Relaxed structures from a DFT study of La on Hf's site in HfO2 (P21/c)

They can include metastable forms and reference structures, such as a clean host or a free molecule. Learned potentials proposed many of the starting structures, and made any amorphous part.

A periodic cell (Hf23LaO48, charge -1), relaxed in r2SCAN:
72
Lattice="5.9776 -5.1817 -5.2301 5.9776 5.1817 -5.2301 3.3847 0 10.4407" pbc="T T T"
O 8.442 0.826 -7.019
Hf 10.199 -0.208 -6.774
Hf 7.309 -2.771 -6.336
Hf 7.286 2.366 -6.333
O 9.056 -1.718 -6.105
O 10.855 1.228 -5.321
O 6.093 3.783 -5.28
O 6.227 -1.24 -5.132
O 11.358 -1.249 -5.117
O 8.037 -3.223 -4.448
O 8.009 1.784 -4.397
Hf 9.779 -2.34 -4.167
Hf 9.812 2.763 -4.154
Hf 6.868 0.212 -3.714
Hf 11.981 0.217 -3.709
O 8.638 -0.785 -3.46
O 5.28 1.276 -2.747
O 10.405 1.338 -2.72
O 5.202 -3.766 -2.638
O 5.827 -1.328 -2.517
O 10.898 -1.321 -2.508
O 5.662 3.71 -2.459
O 2.476 0.836 -1.77
O 7.594 0.848 -1.797
O 12.703 0.845 -1.812
O 7.671 -4.331 -1.607
Hf 14.425 -0.226 -1.571
Hf 4.225 -0.234 -1.536
Hf 9.328 -0.206 -1.538
Hf 6.448 -2.82 -1.084
Hf 6.422 2.343 -1.081
O 3.032 -1.734 -0.807
O 8.173 -1.729 -0.833
O 8.169 3.414 -0.841
O 4.855 1.241 -0.116
O 9.979 1.256 -0.121
O 5.367 -1.265 0.091
O 10.464 -1.248 0.101
O 7.16 1.729 0.825
O 12.284 1.747 0.817
O 7.139 -3.395 0.869
Hf 8.894 -2.371 1.073
Hf 8.891 2.791 1.062
La 0.944 0.127 1.469
Hf 5.989 0.197 1.538
Hf 11.122 0.217 1.506
O 12.854 -0.829 1.734
O 7.748 -0.833 1.775
O 7.732 4.329 1.761
O 2.902 -0.865 1.856
O 9.554 -3.85 2.45
O 9.538 1.341 2.481
O 4.441 1.354 2.5
O 10.034 -1.328 2.697
O 10.044 3.839 2.673
O 5.082 -1.351 2.76
O 6.742 0.87 3.424
Hf 3.401 -0.229 3.745
Hf 8.457 -0.216 3.684
Hf 5.597 -2.811 4.139
Hf 5.548 2.38 4.122
O 7.297 -1.713 4.414
O 7.211 3.473 4.384
O 9.035 -3.855 4.973
O 9.104 1.222 5.095
O 4.018 1.259 5.126
O 4.494 -1.261 5.337
O 6.295 1.716 6.035
Hf 8.053 -2.378 6.3
Hf 7.99 2.768 6.28
Hf 5.134 0.199 6.755
O 6.868 -0.872 7.023

A periodic cell (Hf23LaO48, charge +1), relaxed in r2SCAN:
72
Lattice="5.9776 -5.1817 -5.2301 5.9776 5.1817 -5.2301 3.3847 0 10.4407" pbc="T T T"
O 8.405 0.765 -6.997
Hf 10.132 -0.261 -6.728
Hf 7.276 2.347 -6.36
O 8.943 -1.873 -5.894
O 10.844 1.234 -5.362
O 6.285 -1.304 -5.126
O 11.314 -1.263 -5.097
O 7.981 1.826 -4.407
Hf 9.799 2.741 -4.204
Hf 9.845 -2.319 -4.04
Hf 11.998 0.238 -3.753
Hf 6.862 0.227 -3.733
O 8.651 -0.745 -3.499
O 7.943 -3.105 -3.009
O 10.441 1.343 -2.755
O 5.26 1.295 -2.734
O 5.21 -3.818 -2.637
O 5.768 -1.275 -2.541
O 10.895 -1.319 -2.51
O 5.649 3.739 -2.451
O 7.896 -4.096 -1.873
O 12.773 0.903 -1.899
O 7.611 0.913 -1.848
O 2.409 0.836 -1.706
Hf 14.423 -0.253 -1.607
Hf 9.322 -0.166 -1.556
Hf 4.177 -0.205 -1.535
Hf 6.407 -2.725 -1.174
Hf 6.41 2.346 -1.096
O 8.128 3.562 -0.881
O 3.022 -1.757 -0.845
O 8.114 -1.62 -0.819
O 9.999 1.275 -0.155
O 4.825 1.257 -0.093
O 5.37 -1.277 0.051
O 10.445 -1.256 0.078
O 7.201 -3.513 0.661
O 7.196 1.702 0.752
O 12.341 1.673 0.786
Hf 8.867 -2.371 0.992
Hf 8.896 2.797 1.03
La 0.935 0.013 1.416
Hf 6.022 0.196 1.491
Hf 11.115 0.208 1.482
O 7.711 -0.898 1.787
O 12.777 -0.934 1.839
O 2.99 -0.791 1.767
O 7.701 4.271 1.778
O 9.529 -3.845 2.395
O 9.542 1.333 2.442
O 4.522 1.339 2.496
O 10.001 -1.322 2.64
O 10.029 3.836 2.648
O 5.117 -1.357 2.759
O 6.782 0.897 3.389
Hf 3.57 -0.291 3.69
Hf 8.436 -0.211 3.671
Hf 10.575 -2.724 3.946
Hf 5.643 -2.837 4.128
Hf 5.566 2.379 4.127
O 7.325 -1.715 4.443
O 7.17 3.531 4.429
O 9.17 -3.85 4.977
O 4.032 1.222 5.079
O 9.095 1.186 5.095
O 9.444 3.739 5.124
O 4.527 -1.292 5.319
O 6.286 1.69 6.028
Hf 8.057 -2.378 6.319
Hf 7.962 2.747 6.286
Hf 5.12 0.179 6.74
O 6.839 -0.878 7.027

A periodic cell (Hf23LaO48, charge +1), relaxed in r2SCAN:
72
Lattice="5.9776 -5.1817 -5.2301 5.9776 5.1817 -5.2301 3.3847 0 10.4407" pbc="T T T"
O 8.511 0.927 -7.01
Hf 10.209 -0.186 -6.707
Hf 7.31 -2.732 -6.287
Hf 7.3 2.402 -6.295
O 9.038 -1.653 -6.012
O 10.907 1.296 -5.225
O 6.103 3.819 -5.231
O 11.354 -1.255 -5.079
O 6.237 -1.219 -5.087
O 8.053 -3.235 -4.387
O 8.028 1.8 -4.369
Hf 9.773 -2.331 -4.118
Hf 9.774 2.792 -4.065
Hf 11.93 0.134 -3.661
Hf 6.876 0.258 -3.689
O 8.633 -0.78 -3.4
O 5.294 1.322 -2.707
O 10.42 1.334 -2.67
O 5.281 -3.706 -2.569
O 10.915 -1.295 -2.468
O 5.803 -1.237 -2.48
O 5.688 3.758 -2.388
O 12.847 1.055 -2.029
O 2.497 0.916 -1.756
O 7.616 0.891 -1.784
Hf 14.449 -0.195 -1.562
Hf 4.188 -0.155 -1.493
Hf 9.313 -0.177 -1.498
Hf 6.307 -2.615 -1.072
O 7.579 -4.314 -0.986
Hf 6.444 2.363 -1.041
O 8.136 -1.707 -0.783
O 8.202 3.441 -0.762
O 3.022 -1.641 -0.689
O 4.874 1.264 -0.064
O 10.033 1.261 -0.086
O 10.472 -1.245 0.141
O 5.372 -1.257 0.168
O 7.471 -3.835 0.439
O 7.218 1.675 0.825
O 12.379 1.681 0.771
Hf 9.014 -2.328 1.079
Hf 8.909 2.791 1.116
La 0.935 0.134 1.508
Hf 6.021 0.233 1.58
Hf 11.163 0.25 1.553
O 7.702 -0.977 1.833
O 12.86 -0.835 1.843
O 7.679 4.233 1.86
O 2.854 -0.867 2.031
O 9.585 -3.813 2.456
O 9.572 1.346 2.512
O 4.44 1.348 2.554
O 10.062 -1.292 2.731
O 10.046 3.882 2.722
O 5.084 -1.333 2.824
O 6.808 0.926 3.406
Hf 8.491 -0.205 3.72
Hf 3.541 -0.292 3.855
Hf 5.612 2.393 4.149
Hf 5.646 -2.819 4.165
O 7.284 -1.631 4.498
O 7.183 3.603 4.474
O 9.06 -3.825 4.999
O 4.099 1.263 5.141
O 9.129 1.254 5.116
O 4.546 -1.272 5.399
O 6.354 1.713 6.036
Hf 8.059 -2.335 6.321
Hf 8.009 2.81 6.335
Hf 5.168 0.23 6.793
O 6.845 -0.892 7.109

A periodic cell (Hf47LaO96, charge -1), relaxed in r2SCAN:
144
Lattice="-4.249 10.3634 -5.2171 -4.249 -10.3634 -5.2171 -6.8419 0 10.4537" pbc="T T T"
La -7.556 0.128 -8.966
O -8.83 -1.473 -7.646
O -6.864 -4.319 -7.021
O -6.787 0.886 -6.826
Hf -10.267 -0.215 -6.725
Hf -8.046 -2.838 -6.286
Hf -8.037 2.362 -6.277
O -6.318 -1.742 -6.028
O -6.318 3.473 -6.01
O -4.567 -9.026 -5.461
O -4.483 -3.912 -5.337
O -9.61 1.238 -5.28
O -4.455 1.266 -5.3
O -4.498 6.389 -5.336
O -9.121 -1.262 -5.071
O -7.297 -3.468 -4.39
O -7.329 6.891 -4.415
O -7.326 1.769 -4.34
Hf -5.561 -7.559 -4.132
Hf -10.684 -2.369 -4.116
Hf -5.581 -2.375 -4.137
Hf -5.578 2.81 -4.124
Hf -5.632 7.946 -4.146
Hf -8.464 -4.978 -3.684
Hf -3.344 -4.959 -3.693
Hf -8.476 0.218 -3.675
Hf -3.357 0.23 -3.692
Hf -8.477 5.382 -3.689
Hf -3.354 5.393 -3.703
O -6.743 -6.058 -3.411
O -11.853 -0.867 -3.387
O -6.753 -0.861 -3.421
O -6.748 4.322 -3.411
O -10.026 -3.849 -2.719
O -4.931 -3.846 -2.732
O -10.047 1.333 -2.687
O -4.939 1.331 -2.72
O -4.936 6.454 -2.742
O -5.033 -8.946 -2.613
O -4.404 -6.494 -2.498
O -9.556 -1.339 -2.47
O -4.455 -1.336 -2.502
O -9.538 3.841 -2.491
O -4.439 3.832 -2.495
O -7.724 -4.331 -1.792
O -2.615 -4.309 -1.799
O -7.738 0.846 -1.772
O -12.852 0.855 -1.76
O -2.631 0.873 -1.815
O -7.727 6.048 -1.793
Hf -5.998 -5.415 -1.526
Hf -11.125 -0.22 -1.492
Hf -6.006 -0.216 -1.523
Hf -6.007 4.96 -1.526
Hf -8.885 -2.814 -1.082
Hf -3.818 -2.813 -1.101
Hf -8.898 2.366 -1.069
Hf -3.786 2.378 -1.08
Hf -8.892 7.562 -1.072
O -7.168 -6.922 -0.805
O -12.319 -1.71 -0.767
O -7.172 -1.737 -0.814
O -2.17 -1.694 -0.816
O -7.175 3.444 -0.809
O -2.092 3.489 -0.803
O -7.191 8.645 -0.78
O -10.445 -3.945 -0.115
O -5.376 -3.94 -0.116
O -10.466 1.253 -0.086
O -5.356 1.254 -0.115
O -10.456 6.446 -0.1
O -5.36 6.431 -0.109
O -9.966 -6.444 0.126
O -4.871 -6.445 0.118
O -9.968 -1.267 0.125
O -4.885 -1.256 0.117
O -9.946 3.943 0.12
O -4.873 3.925 0.118
O -8.154 -8.636 0.828
O -13.284 -3.433 0.835
O -8.158 -3.448 0.818
O -8.158 1.727 0.824
O -3.048 1.733 0.812
O -13.243 1.94 0.779
O -8.151 6.906 0.825
Hf -6.431 -7.566 1.098
Hf -11.498 -2.416 1.099
Hf -6.436 -2.372 1.09
Hf -11.521 2.841 1.086
Hf -6.438 2.801 1.087
Hf -9.309 -4.972 1.532
Hf -4.216 0.216 1.52
Hf -9.317 5.402 1.544
Hf -9.333 0.207 1.557
O -7.585 -6.031 1.786
O -7.585 -0.85 1.798
O -2.505 -0.855 1.787
O -7.598 4.316 1.806
O -12.681 4.374 1.799
O -12.443 -0.885 1.895
O -10.884 -3.858 2.509
O -5.775 -3.843 2.494
O -5.783 1.339 2.491
O -10.876 1.355 2.532
O -10.883 6.527 2.513
O -10.405 -6.502 2.73
O -5.29 -1.34 2.726
O -5.292 3.841 2.731
O -10.394 3.863 2.748
O -10.403 9.034 2.702
O -10.247 -1.351 2.787
O -8.565 -4.309 3.418
O -3.507 0.838 3.436
O -8.564 0.875 3.436
O -8.571 6.041 3.435
Hf -11.985 -5.393 3.713
Hf -6.839 -5.382 3.692
Hf -6.853 -0.213 3.698
Hf -11.988 4.956 3.711
Hf -6.857 4.956 3.698
Hf -11.931 -0.226 3.768
Hf -9.744 -7.952 4.13
Hf -4.642 2.37 4.139
Hf -9.778 7.547 4.135
Hf -9.728 -2.815 4.155
Hf -9.75 2.378 4.154
O -7.989 -6.879 4.362
O -8.004 -1.728 4.429
O -8.027 3.457 4.42
O -6.204 1.259 5.099
O -10.989 8.95 5.189
O -10.851 -6.407 5.335
O -5.711 -1.248 5.337
O -10.843 -1.256 5.365
O -10.832 3.908 5.354
O -8.998 1.721 6.044
O -9.007 -3.446 6.053
Hf -7.282 -2.368 6.312
Hf -7.29 2.808 6.314
Hf -5.079 0.215 6.753
O -8.48 -0.867 7.025
O -8.468 4.316 7.033
O -6.634 1.335 7.684
Hf -7.761 -0.226 8.899

A periodic cell (Hf47LaO96, charge +1), relaxed in r2SCAN:
144
Lattice="-4.249 10.3634 -5.2171 -4.249 -10.3634 -5.2171 -6.8419 0 10.4537" pbc="T T T"
La -7.54 0.029 -9.016
O -8.801 -1.437 -7.673
O -6.57 1.092 -7.056
O -6.861 -4.281 -7.038
Hf -10.277 -0.204 -6.727
Hf -8.058 -2.816 -6.296
Hf -8.062 2.469 -6.326
O -6.335 -1.612 -6.066
O -6.358 3.565 -5.965
O -4.486 -3.926 -5.345
O -4.439 1.227 -5.314
O -9.608 1.265 -5.299
O -4.497 6.385 -5.335
O -9.121 -1.246 -5.086
O -7.256 1.665 -4.502
O -7.276 -3.458 -4.435
O -7.336 6.858 -4.428
Hf -5.664 7.935 -4.152
Hf -5.563 -7.551 -4.122
Hf -5.583 -2.354 -4.142
Hf -10.689 -2.35 -4.119
Hf -5.583 2.812 -4.14
Hf -8.467 -4.961 -3.707
Hf -3.348 -4.942 -3.701
Hf -8.469 0.227 -3.697
Hf -3.357 0.23 -3.685
Hf -8.494 5.372 -3.665
Hf -3.373 5.394 -3.712
O -6.761 -6.063 -3.415
O -6.766 -0.879 -3.408
O -11.865 -0.848 -3.373
O -6.789 4.261 -3.374
O -10.032 -3.843 -2.735
O -4.941 -3.814 -2.738
O -10.051 1.326 -2.684
O -4.925 1.342 -2.726
O -4.947 6.468 -2.741
O -4.974 -8.96 -2.624
O -4.452 -6.433 -2.499
O -9.559 -1.326 -2.483
O -4.455 -1.314 -2.509
O -9.571 3.828 -2.456
O -4.435 3.848 -2.5
O -7.73 -4.301 -1.824
O -2.617 -4.28 -1.824
O -7.716 0.892 -1.819
O -2.595 0.901 -1.833
O -7.722 6.056 -1.802
O -12.905 0.855 -1.662
Hf -6.035 -5.385 -1.526
Hf -11.133 -0.207 -1.486
Hf -6.009 -0.211 -1.524
Hf -6.011 4.954 -1.524
Hf -8.885 -2.789 -1.099
Hf -3.837 -2.807 -1.106
Hf -8.897 2.355 -1.058
Hf -3.778 2.386 -1.089
Hf -8.899 7.546 -1.079
O -7.191 -6.885 -0.771
O -12.321 -1.717 -0.782
O -7.178 -1.72 -0.802
O -2.193 -1.68 -0.813
O -7.199 3.462 -0.785
O -2.063 3.493 -0.803
O -7.199 8.654 -0.779
O -12.354 3.332 -0.631
O -10.443 -3.929 -0.132
O -5.388 -3.943 -0.108
O -5.337 1.263 -0.121
O -10.459 6.414 -0.098
O -5.355 6.444 -0.118
O -10.505 1.262 -0.049
O -4.867 -6.457 0.122
O -9.964 -6.427 0.108
O -9.961 -1.266 0.111
O -4.887 -1.259 0.115
O -4.869 3.927 0.108
O -9.987 3.916 0.166
O -8.158 -8.649 0.836
O -8.146 -3.473 0.814
O -13.303 -3.398 0.841
O -8.146 1.706 0.811
O -3.01 1.707 0.787
O -8.153 6.917 0.825
Hf -6.442 -7.585 1.103
Hf -11.497 -2.433 1.064
Hf -6.425 -2.388 1.097
Hf -6.428 2.803 1.085
Hf -11.452 2.854 1.231
Hf -9.302 -4.968 1.512
Hf -9.291 0.19 1.54
Hf -4.213 0.216 1.512
Hf -9.299 5.42 1.543
O -7.571 -0.868 1.8
O -2.505 -0.867 1.798
O -12.35 -0.802 1.823
O -7.602 4.311 1.802
O -12.666 4.409 1.776
O -7.648 -6.123 1.886
O -13.347 2.077 2.275
O -10.869 -3.859 2.492
O -5.817 -3.889 2.52
O -5.775 1.331 2.483
O -10.876 6.53 2.51
O -10.794 1.339 2.551
O -10.446 -6.488 2.679
O -5.276 -1.362 2.721
O -5.287 3.843 2.715
O -10.404 9.039 2.694
O -10.22 -1.369 2.8
O -10.401 3.859 2.758
O -8.541 0.856 3.442
O -3.49 0.867 3.419
O -8.57 6.035 3.433
O -8.592 -4.391 3.455
Hf -12.018 -5.363 3.698
Hf -11.758 -0.291 3.739
Hf -6.836 -0.223 3.695
Hf -12.004 4.99 3.714
Hf -6.841 4.967 3.679
Hf -6.891 -5.458 3.754
Hf -9.856 -7.897 3.981
Hf -4.646 2.374 4.135
Hf -9.774 7.542 4.12
Hf -9.697 -2.852 4.161
Hf -9.725 2.367 4.167
O -7.982 -1.763 4.414
O -8.022 3.462 4.399
O -11.269 -9.012 5.009
O -6.198 1.258 5.087
O -11.017 8.936 5.163
O -10.804 -6.451 5.341
O -5.707 -1.251 5.337
O -10.841 3.893 5.348
O -10.806 -1.292 5.361
O -9.003 -3.445 6.047
O -8.993 1.717 6.033
Hf -7.274 -2.376 6.305
Hf -7.307 2.824 6.267
Hf -5.087 0.202 6.746
O -8.48 -0.879 7.026
O -8.481 4.334 7.014
O -6.645 1.354 7.65
Hf -7.772 -0.248 8.878

A periodic cell (Hf47LaO96, charge +1), relaxed in r2SCAN:
144
Lattice="-4.249 10.3634 -5.2171 -4.249 -10.3634 -5.2171 -6.8419 0 10.4537" pbc="T T T"
La -7.568 0.122 -8.949
O -8.817 -1.456 -7.63
O -6.852 -4.299 -7.038
Hf -10.276 -0.216 -6.714
Hf -8.038 -2.841 -6.287
Hf -8.189 2.556 -6.32
O -6.906 0.865 -6.234
O -6.293 -1.73 -6.006
O -6.348 3.469 -6.032
O -4.557 -9.027 -5.442
O -4.468 -3.907 -5.336
O -4.392 1.256 -5.329
O -4.485 6.397 -5.345
O -9.556 1.278 -5.237
O -9.146 -1.279 -5.075
O -7.017 1.337 -4.814
O -7.294 -3.481 -4.412
O -7.306 6.863 -4.434
Hf -5.586 -7.532 -4.16
Hf -5.468 2.836 -4.172
Hf -10.717 -2.385 -4.123
Hf -5.591 -2.383 -4.127
Hf -5.629 7.95 -4.143
Hf -8.49 -4.966 -3.703
Hf -3.34 -4.931 -3.71
Hf -8.543 0.124 -3.66
Hf -3.314 0.24 -3.683
Hf -8.474 5.397 -3.679
Hf -3.33 5.415 -3.704
O -6.771 -6.041 -3.413
O -11.865 -0.881 -3.365
O -6.81 -0.939 -3.376
O -6.805 4.168 -3.418
O -4.917 1.351 -2.765
O -4.934 6.451 -2.754
O -10.038 -3.829 -2.721
O -4.934 -3.823 -2.728
O -10.056 1.321 -2.682
O -4.965 -8.904 -2.596
O -4.448 -6.423 -2.516
O -9.551 -1.307 -2.468
O -4.465 -1.306 -2.501
O -9.544 3.842 -2.494
O -4.427 3.844 -2.522
O -7.635 1.033 -2.005
O -7.74 -4.279 -1.809
O -2.614 -4.29 -1.816
O -12.855 0.878 -1.756
O -2.618 0.886 -1.819
O -7.698 6.058 -1.837
Hf -6.003 -0.201 -1.552
Hf -6.059 -5.349 -1.539
Hf -11.152 -0.198 -1.479
Hf -6.001 4.945 -1.54
Hf -8.902 -2.787 -1.063
Hf -3.814 -2.797 -1.1
Hf -8.89 2.384 -1.087
Hf -3.782 2.385 -1.094
Hf -8.895 7.556 -1.089
O -7.154 -6.907 -0.797
O -2.163 -1.684 -0.804
O -7.221 -1.642 -0.78
O -7.199 3.494 -0.779
O -2.094 3.506 -0.806
O -7.204 8.659 -0.78
O -12.348 -1.66 -0.714
O -10.457 -3.919 -0.107
O -5.379 -3.929 -0.115
O -10.454 1.268 -0.089
O -5.348 1.266 -0.143
O -10.454 6.449 -0.107
O -5.363 6.423 -0.124
O -9.953 -6.427 0.12
O -4.866 -6.445 0.128
O -9.989 -1.254 0.141
O -4.885 -1.253 0.112
O -9.94 3.941 0.116
O -4.873 3.924 0.1
O -8.111 1.666 0.749
O -8.151 -8.643 0.823
O -13.276 -3.42 0.835
O -8.148 -3.448 0.801
O -3.039 1.732 0.795
O -13.251 1.928 0.831
O -8.146 6.881 0.794
Hf -6.469 -7.568 1.122
Hf -11.512 -2.396 1.12
Hf -6.437 -2.351 1.09
Hf -11.517 2.844 1.088
Hf -6.432 2.808 1.076
Hf -9.312 -4.961 1.526
Hf -9.316 0.219 1.542
Hf -4.211 0.224 1.51
Hf -9.316 5.396 1.541
O -7.595 -6.029 1.795
O -7.598 -0.864 1.824
O -2.491 -0.848 1.806
O -7.614 4.289 1.827
O -12.691 4.378 1.795
O -12.487 -0.891 2.001
O -10.877 -3.845 2.512
O -5.769 -3.841 2.492
O -10.893 1.333 2.534
O -5.767 1.345 2.481
O -10.882 6.522 2.507
O -10.4 -6.495 2.735
O -5.285 -1.333 2.722
O -10.4 3.859 2.742
O -5.289 3.857 2.722
O -10.395 9.036 2.712
O -10.249 -1.343 2.81
O -8.552 -4.31 3.412
O -8.544 0.905 3.403
O -3.478 0.871 3.422
O -8.558 6.07 3.422
Hf -11.975 -5.381 3.707
Hf -6.84 -5.386 3.7
Hf -6.841 -0.21 3.697
Hf -11.997 4.977 3.685
Hf -6.854 4.97 3.699
Hf -11.79 -0.302 3.825
Hf -9.753 -7.938 4.146
Hf -9.711 2.386 4.13
Hf -4.641 2.382 4.128
Hf -9.774 7.55 4.135
Hf -9.692 -2.835 4.159
O -7.997 -6.879 4.383
O -8 -1.71 4.439
O -8.022 3.483 4.431
O -6.198 1.268 5.094
O -10.977 8.977 5.218
O -10.855 -6.401 5.34
O -5.699 -1.247 5.335
O -10.838 3.911 5.343
O -10.804 -1.272 5.385
O -8.985 -3.446 6.043
O -8.978 1.733 6.035
Hf -7.264 -2.363 6.314
Hf -7.274 2.819 6.316
Hf -5.088 0.217 6.754
O -8.466 -0.87 7.037
O -8.461 4.324 7.032
O -6.632 1.341 7.69
Hf -7.751 -0.218 8.907

A periodic cell (Hf23LaO48, charge +1), relaxed in HSE06:
72
Lattice="5.9776 -5.1817 -5.2301 5.9776 5.1817 -5.2301 3.3847 0 10.4407" pbc="T T T"
O 8.513 0.926 -7.009
Hf 10.212 -0.185 -6.704
Hf 7.311 -2.733 -6.284
Hf 7.302 2.405 -6.296
O 9.042 -1.66 -6.011
O 10.911 1.3 -5.224
O 6.102 3.825 -5.233
O 11.352 -1.256 -5.084
O 6.234 -1.216 -5.093
O 8.042 -3.231 -4.374
O 8.022 1.811 -4.364
Hf 9.769 -2.336 -4.114
Hf 9.773 2.797 -4.062
Hf 11.931 0.137 -3.661
Hf 6.877 0.257 -3.689
O 8.639 -0.772 -3.404
O 5.294 1.325 -2.701
O 10.424 1.333 -2.666
O 5.296 -3.715 -2.571
O 10.912 -1.294 -2.47
O 5.797 -1.239 -2.486
O 5.695 3.765 -2.396
O 12.855 1.068 -2.041
O 2.492 0.911 -1.753
O 7.613 0.887 -1.784
Hf 14.449 -0.192 -1.563
Hf 4.187 -0.155 -1.489
Hf 9.313 -0.176 -1.497
Hf 6.311 -2.616 -1.076
O 7.578 -4.316 -0.967
Hf 6.443 2.365 -1.043
O 8.141 -1.716 -0.787
O 8.203 3.44 -0.766
O 3.021 -1.64 -0.683
O 4.874 1.265 -0.058
O 10.038 1.26 -0.083
O 10.466 -1.248 0.142
O 5.372 -1.257 0.164
O 7.475 -3.853 0.413
O 7.221 1.671 0.819
O 12.383 1.675 0.767
Hf 9.007 -2.335 1.082
Hf 8.909 2.787 1.114
La 0.936 0.135 1.498
Hf 6.019 0.233 1.578
Hf 11.163 0.244 1.554
O 7.696 -0.983 1.835
O 12.864 -0.836 1.85
O 7.677 4.23 1.863
O 2.851 -0.85 2.023
O 9.585 -3.816 2.458
O 9.577 1.343 2.515
O 4.443 1.351 2.559
O 10.057 -1.295 2.729
O 10.042 3.879 2.717
O 5.075 -1.333 2.821
O 6.81 0.933 3.401
Hf 8.488 -0.203 3.719
Hf 3.537 -0.285 3.85
Hf 5.647 -2.82 4.164
Hf 5.611 2.397 4.151
O 7.28 -1.625 4.505
O 7.18 3.613 4.482
O 9.063 -3.826 5.003
O 4.101 1.263 5.145
O 9.132 1.256 5.119
O 4.542 -1.274 5.396
O 6.354 1.711 6.035
Hf 8.063 -2.337 6.321
Hf 8.009 2.809 6.334
Hf 5.169 0.227 6.792
O 6.843 -0.898 7.116

A periodic cell (Hf23LaO48, charge -1), relaxed in HSE06:
72
Lattice="5.9776 -5.1817 -5.2301 5.9776 5.1817 -5.2301 3.3847 0 10.4407" pbc="T T T"
O 8.443 0.825 -7.021
Hf 10.2 -0.207 -6.774
Hf 7.31 -2.775 -6.329
Hf 7.286 2.364 -6.335
O 9.058 -1.719 -6.101
O 10.854 1.23 -5.319
O 6.093 3.783 -5.279
O 11.356 -1.25 -5.119
O 6.225 -1.242 -5.132
O 8.043 -3.233 -4.448
O 8.006 1.786 -4.398
Hf 9.779 -2.342 -4.166
Hf 9.807 2.765 -4.152
Hf 6.868 0.21 -3.714
Hf 11.981 0.216 -3.711
O 8.64 -0.785 -3.459
O 5.283 1.275 -2.745
O 10.408 1.339 -2.719
O 5.21 -3.77 -2.638
O 5.825 -1.327 -2.517
O 10.897 -1.32 -2.511
O 5.665 3.713 -2.463
O 2.477 0.835 -1.771
O 7.595 0.849 -1.8
O 12.702 0.846 -1.815
O 7.666 -4.323 -1.621
Hf 14.425 -0.225 -1.572
Hf 4.226 -0.234 -1.536
Hf 9.329 -0.206 -1.538
Hf 6.445 -2.818 -1.083
Hf 6.421 2.343 -1.081
O 3.029 -1.731 -0.803
O 8.173 -1.728 -0.829
O 8.167 3.415 -0.84
O 4.857 1.242 -0.114
O 9.981 1.257 -0.12
O 5.362 -1.265 0.091
O 10.462 -1.25 0.1
O 7.16 1.729 0.822
O 12.283 1.746 0.814
O 7.137 -3.393 0.867
Hf 8.895 -2.373 1.074
Hf 8.89 2.791 1.061
La 0.945 0.129 1.463
Hf 5.99 0.197 1.538
Hf 11.122 0.216 1.506
O 12.855 -0.829 1.736
O 7.749 -0.833 1.776
O 7.733 4.33 1.762
O 2.896 -0.865 1.856
O 9.557 -3.85 2.455
O 9.539 1.339 2.481
O 4.442 1.353 2.501
O 10.035 -1.33 2.699
O 10.042 3.839 2.672
O 5.077 -1.349 2.758
O 6.744 0.871 3.422
Hf 3.396 -0.226 3.741
Hf 8.459 -0.216 3.684
Hf 5.598 -2.808 4.139
Hf 5.548 2.381 4.12
O 7.298 -1.711 4.418
O 7.212 3.472 4.387
O 9.04 -3.859 4.979
O 9.106 1.221 5.097
O 4.02 1.259 5.126
O 4.49 -1.259 5.333
O 6.294 1.716 6.033
Hf 8.055 -2.381 6.302
Hf 7.991 2.766 6.282
Hf 5.133 0.2 6.756
O 6.867 -0.875 7.026

A periodic cell (Hf23LaO48, net moment 1 μB), relaxed in HSE06:
72
Lattice="5.9776 -5.1817 -5.2301 5.9776 5.1817 -5.2301 3.3847 0 10.4407" pbc="T T T"
O 8.436 0.813 -7.016
Hf 10.196 -0.211 -6.78
Hf 7.288 -2.726 -6.362
Hf 7.281 2.359 -6.335
O 9.082 -1.758 -6.089
O 10.857 1.228 -5.328
O 6.095 3.787 -5.267
O 6.214 -1.235 -5.151
O 11.396 -1.244 -5.136
O 8.008 1.753 -4.394
O 7.979 -3.027 -4.267
Hf 9.917 -2.356 -4.173
Hf 9.804 2.753 -4.157
Hf 6.808 0.222 -3.728
Hf 12.001 0.236 -3.719
O 8.584 -0.896 -3.519
O 5.271 1.283 -2.738
O 10.388 1.304 -2.735
O 5.212 -3.779 -2.65
O 5.811 -1.324 -2.526
O 10.885 -1.323 -2.531
O 5.688 3.725 -2.482
O 7.612 0.83 -1.839
O 12.71 0.857 -1.824
O 2.445 0.829 -1.68
O 7.666 -4.339 -1.63
Hf 14.43 -0.222 -1.567
Hf 4.208 -0.243 -1.524
Hf 9.342 -0.212 -1.517
Hf 6.443 -2.822 -1.103
Hf 6.448 2.331 -1.106
O 8.182 3.4 -0.861
O 3.025 -1.75 -0.8
O 8.173 -1.728 -0.848
O 4.851 1.242 -0.11
O 9.978 1.246 -0.124
O 5.36 -1.27 0.081
O 10.462 -1.248 0.09
O 7.142 -3.389 0.848
O 7.158 1.718 0.801
O 12.282 1.744 0.814
Hf 8.897 -2.377 1.057
Hf 8.889 2.788 1.062
La 0.947 0.129 1.466
Hf 5.999 0.173 1.534
Hf 11.123 0.22 1.506
O 12.85 -0.83 1.744
O 2.91 -0.83 1.82
O 7.754 -0.84 1.774
O 7.738 4.328 1.764
O 9.561 -3.837 2.453
O 4.457 1.349 2.497
O 9.538 1.34 2.482
O 10.037 -1.329 2.688
O 10.038 3.84 2.68
O 5.07 -1.368 2.752
O 6.743 0.869 3.418
Hf 3.402 -0.23 3.739
Hf 8.445 -0.213 3.68
Hf 5.596 -2.811 4.138
Hf 5.555 2.373 4.132
O 7.289 -1.71 4.423
O 7.207 3.483 4.391
O 9.082 -3.847 4.986
O 9.088 1.227 5.102
O 4.019 1.254 5.122
O 4.487 -1.26 5.341
O 6.283 1.716 6.051
Hf 8.044 -2.381 6.303
Hf 7.979 2.776 6.282
Hf 5.122 0.192 6.767
O 6.856 -0.867 7.042
